Relaxed structures: CuMn2BiSe4

A uniaxial stress strained CuMn2BiSe4 along [010]. Positive strain is tensile. Indices refer to the conventional cell of the ordered crystal (Cm). The atoms and the rest of the lattice relaxed, so that the only stress is the imposed one.

CuMn2BiSe4 (Cm), -2% uniaxial strain along [010], spin-polarized, relaxed in PBEsol (GPAW):
{"group": "Cm", "cell": {"a": 14.06, "b": 4.037, "c": 6.708, "beta": 93.16}, "sites": [["Bi", "2a", 0.4853, 0, 0.558], ["Cu", "2a", 0.4967, 0.5, 0.043], ["Mn", "2a", 0.2336, 0.5, 0.1888], ["Mn", "2a", 0.2665, 0, 0.7353], ["Se", "2a", 0.0557, 0.5, 0.1913], ["Se", "2a", 0.0927, 0, 0.7532], ["Se", "2a", 0.2848, 0, 0.3775], ["Se", "2a", 0.3346, 0.5, 0.9029]]}

CuMn2BiSe4 (Cm), -1% uniaxial strain along [010], spin-polarized, relaxed in PBEsol (GPAW):
{"group": "Cm", "cell": {"a": 14.022, "b": 4.079, "c": 6.682, "beta": 93.46}, "sites": [["Bi", "2a", 0.4856, 0, 0.5587], ["Cu", "2a", 0.4971, 0.5, 0.044], ["Mn", "2a", 0.2338, 0.5, 0.1898], ["Mn", "2a", 0.2671, 0, 0.7359], ["Se", "2a", 0.0552, 0.5, 0.1903], ["Se", "2a", 0.0927, 0, 0.7528], ["Se", "2a", 0.2845, 0, 0.3762], ["Se", "2a", 0.3341, 0.5, 0.9022]]}

CuMn2BiSe4 (Cm), +1% uniaxial strain along [010], spin-polarized, relaxed in PBEsol (GPAW):
{"group": "Cm", "cell": {"a": 13.949, "b": 4.161, "c": 6.629, "beta": 94.1}, "sites": [["Bi", "2a", 0.486, 0, 0.5601], ["Cu", "2a", 0.4978, 0.5, 0.0453], ["Mn", "2a", 0.234, 0.5, 0.1922], ["Mn", "2a", 0.2683, 0, 0.7375], ["Se", "2a", 0.0542, 0.5, 0.1883], ["Se", "2a", 0.0927, 0, 0.7518], ["Se", "2a", 0.284, 0, 0.3738], ["Se", "2a", 0.333, 0.5, 0.901]]}

CuMn2BiSe4 (Cm), +2% uniaxial strain along [010], spin-polarized, relaxed in PBEsol (GPAW):
{"group": "Cm", "cell": {"a": 13.909, "b": 4.202, "c": 6.601, "beta": 94.42}, "sites": [["Bi", "2a", 0.4863, 0, 0.5609], ["Cu", "2a", 0.498, 0.5, 0.046], ["Mn", "2a", 0.2341, 0.5, 0.1935], ["Mn", "2a", 0.269, 0, 0.7382], ["Se", "2a", 0.0536, 0.5, 0.1873], ["Se", "2a", 0.0928, 0, 0.7515], ["Se", "2a", 0.2838, 0, 0.3723], ["Se", "2a", 0.3324, 0.5, 0.9003]]}

CuMn2BiSe4 (Cm), +2% uniaxial strain along [010], other dimensions held, spin-polarized, relaxed in PBEsol (GPAW):
{"group": "Cm", "cell": {"a": 13.988, "b": 4.202, "c": 6.653, "beta": 93.77}, "sites": [["Bi", "2a", 0.487, 0, 0.5567], ["Cu", "2a", 0.4978, 0.5, 0.0424], ["Mn", "2a", 0.2345, 0.5, 0.1981], ["Mn", "2a", 0.2683, 0, 0.7407], ["Se", "2a", 0.0542, 0.5, 0.1844], ["Se", "2a", 0.0918, 0, 0.748], ["Se", "2a", 0.2844, 0, 0.3766], ["Se", "2a", 0.3319, 0.5, 0.9032]]}
